Crystal record: Co10As4P (R-3m)

The starting structure is that of Rh10As4P (R-3m), with Rh replaced by Co.

VASP relaxed the atoms and the lattice in PBE, with PBE PAW potentials (P, Co, As), a 520 eV cutoff, Gaussian smearing of 0.1 eV and 8×8×8 k-points along the computed cell's own vectors. The spins are collinear and spin–orbit coupling is left out, so no moment has an orbital part. An atom's moment is the part within a sphere round it, so the atoms' moments needn't add up to the cell's.

Computing times, on virtual CPUs of a shared Intel Xeon server
Method | k-points | Work | Runs | Total CPU time
PBE (VASP) | 8×8×8 | 1 cell of 15 atoms, relaxed | 4 | 4.4 h
A total includes any relaxation, mostly from another method's geometry, and further runs for band edges, spin states, other properties or references, whose cells and meshes can differ.

The PBE formation energy is against the pure elements, each relaxed by the same method, and has no fitted corrections. In a test on known compounds, such values lay typically 0.05 eV per atom from measured enthalpies, and over 0.18 in one case of ten. It doesn't show whether the crystal is stable against other compounds.

The crystal is trigonal (R-3m). Its 15-atom cell in fractional coordinates:
a, b, c = 3.775, 3.775, 15.579 Å; α, β, γ = 90°, 96.96°, 120°
P 0 0 0
Co 0.9053 0.9527 0.858
Co 0.2999 0.1499 0.4498
Co 0.102 0.551 0.653
Co 0.6959 0.3479 0.0438
Co 0.4976 0.7488 0.2464
Co 0.3041 0.6521 0.9562
Co 0.7001 0.8501 0.5502
Co 0.5024 0.2512 0.7536
Co 0.0947 0.0473 0.142
Co 0.898 0.449 0.347
As 0.797 0.3985 0.1955
As 0.5989 0.7995 0.3984
As 0.4011 0.2005 0.6016
As 0.203 0.6015 0.8045

Spin moments in μB, in the same order of atoms:
PBE: 0.00 0.00 0.00 0.00 0.00 0.00 0.00 0.00 0.00 0.00 0.00 0.00 0.00 0.00 0.00

Property | Method and value
Net spin moment of the 15-atom cell | PBE gives 0.01 μB
Formation energy | PBE gives −0.220 eV/atom
Volume | PBE gives 12.69 Å³ per atom

In PBE the state given has no atom with a moment of 0.1 μB or more, and no gap or one of under 0.1 eV. Its spins started with sizes of 2.5 μB on Co. The crystal was first relaxed from a start with parallel spins, and two other patterns of signs were then tried at that geometry. Both ended with much the same moments as the first. An order that wasn't tried may lie lower. The relaxation kept the symmetry of the atoms and their starting spins. Any distortions of under 0.02 Å were then averaged out.